Computed properties of Sr2Li2BiSbTe6 (Pm)

This crystal was derived from BaAgBiTe3 (P21/m) by replacing Ag by Li, then replacing Ba by Sr, then making a 1 + 1 superlattice of Bi and Sb (010) planes (on the ordered crystal's own axes).

Method
VASP relaxed the cell in HSE06, with PBE PAW potentials (Li_sv, Sr_sv, Sb_GW, Te_GW, Bi_d), a 520 eV cutoff, Gaussian smearing of 0.02 eV, 25% exact exchange screened at 0.2 1/Å, and energies, forces and stresses corrected to twice the k-points along each axis by r2SCAN's change. A copy was also relaxed with r2SCAN (VASP).

Computing times, on virtual CPUs of a shared AMD EPYC server
Method | k-points | One run
HSE06 (VASP) | 3×2×2 | not given
r2SCAN (VASP) | 6×3×3 | not given
rSCAN (GPAW) | 6×3×3 | 15 min on 8 CPUs
TASK (GPAW) | 6×3×3 | 14 min on 6 CPUs
Hartree-Fock (VASP) | 3×2×2 | not given
One run is the wall time to compute the 12-atom cell from scratch, at fixed geometry with those k-points, plus any analysis of its bands, orbitals and charges, which differs between methods. Semilocal runs correct the energies, forces and stresses of HSE06 (VASP) for a coarse k-mesh, and a single run's time leaves them out.

Spin-orbit coupling is left out of the properties listed below, though the crystal holds Bi, Sb and Te. The HSE06 k-mesh is coarse, which can put its gap about 0.1 eV off.

Properties
Band gap (eV): HSE06 gives 1.51, r2SCAN gives 1.28
Formation energy (eV/atom): HSE06 gives −0.960, r2SCAN gives −1.001
Volume per atom (Å³): HSE06 gives 32.40, r2SCAN gives 32.81

In HSE06 the gap is indirect; the conduction edge is mainly Sb p, Bi p and Te s. Hartree-Fock typically makes a semiconductor's gap 5.9 eV too wide. Hartree-Fock in the program VASP disagrees on the band gap, giving 6.00 eV.

Stability
At 0 K, the machine-learned potential PET-OMAD-S finds no imaginary vibration in a supercell of 48 atoms.

Structure
data_Sr2Li2BiSbTe6
_symmetry_space_group_name_H-M 'Pm'
_symmetry_Int_Tables_number 6
_cell_length_a 9.246
_cell_length_b 4.453
_cell_length_c 9.719
_cell_angle_alpha 90
_cell_angle_beta 103.7
_cell_angle_gamma 90
loop_
_atom_site_label
_atom_site_fract_x
_atom_site_fract_y
_atom_site_fract_z
Li1 0.9174 0.5 0.9115
Li2 0.0874 0 0.0923
Te1 0.8974 0.5 0.6165
Te2 0.11 0 0.3837
Te3 0.4341 0.5 0.662
Te4 0.5548 0 0.33
Te5 0.2221 0.5 0.0135
Te6 0.7817 0 0.99
Sr1 0.8068 0.5 0.252
Sr2 0.191 0 0.7499
Sb1 0.3255 0.5 0.3457
Bi1 0.6718 0 0.6529